Crystal record: PtGeTe (Pmn21)

PtGeTe was modelled from PdGeTe (Pmn21) by replacing Pd by Pt.

The geometry is from r2SCAN (500 eV cutoff) under symmetry constraints. Values from PBEsol follow a separate relaxation.

Computing times, on virtual CPUs of a shared AMD EPYC server
Method | k-points | One run
r2SCAN | 9×7×6 | 82 s on 1 CPU
PBEsol | 9×7×6 | 42 s on 1 CPU
r2SCAN+SOC | 9×7×6 | 96 s on 2 CPUs
HSE06 | 7×6×5 | 78 s on 4 CPUs
HISS+SOC | 7×6×5 | 3.2 min on 16 CPUs
One run is the wall time to compute the 6-atom cell from scratch, at fixed geometry with those k-points, plus any analysis of its bands, orbitals and charges, which differs between methods.

The plasma energy is the unscreened one, from the bands' slopes on the Fermi surface, which was sampled on a fine grid of its own, and not on the k-mesh. It is not the plasmon's energy, which is shifted by transitions between bands. Among metals that have been measured, Drude fits to optical data mostly come within 10% of such values for simple and noble metals. They are up to about 40% lower for transition metals and their compounds, and lower still for strongly correlated ones. The mean over directions is a root mean square. Spin-orbit coupling can matter with Pt: in tests on metals with 5d elements, it lowered the plasma energy by 5% typically and 17% at most. The resistivity is only the part that phonons cause in a perfect, ordered crystal, by the Boltzmann equation with harmonic phonons and no thermal expansion. In tests, half of 74 compounds measured 1.1 to 2 times r2SCAN's value, or 1.2 to 2.1 times PBEsol's, in part from their defects. A quarter measured more, carbides often several times as much, and a few about a third less than was computed. Spin-orbit coupling is left out, and can matter with Pt: in tests with Ta, W, Re, Ir and Pt, leaving it out put the resistivity 4 to 36% low. The mean over directions is the inverse of the mean conductivity, and is near a polycrystal's value.

The crystal is orthorhombic (Pmn21). Its primitive cell in POSCAR format:
PtGeTe
1.0
3.958 0 0
0 5.2056 0
0 0 6.2969
Ge Pt Te
2 2 2
Direct
0 0.0302 0.3618
0.5 0.9698 0.8618
0 0.2257 0.9995
0.5 0.7743 0.4995
0 0.4489 0.6167
0.5 0.5511 0.1167

At 0 K, r2SCAN finds no imaginary vibration in a supercell of 72 atoms.

Property | r2SCAN | PBEsol
Formation energy (eV/atom) | −0.461 | −0.455
Volume per atom (Å³) | 21.62 | 21.25
Resistivity from phonons at 300 K (mean over directions), in μΩ cm | n/a | 20.7
Drude plasma energy (mean over directions), in eV | 2.13 | 2.26

It has no band gap in r2SCAN, and the states at the Fermi level are mainly Te p and Pt d. It has none in HSE06 or HISS+SOC either.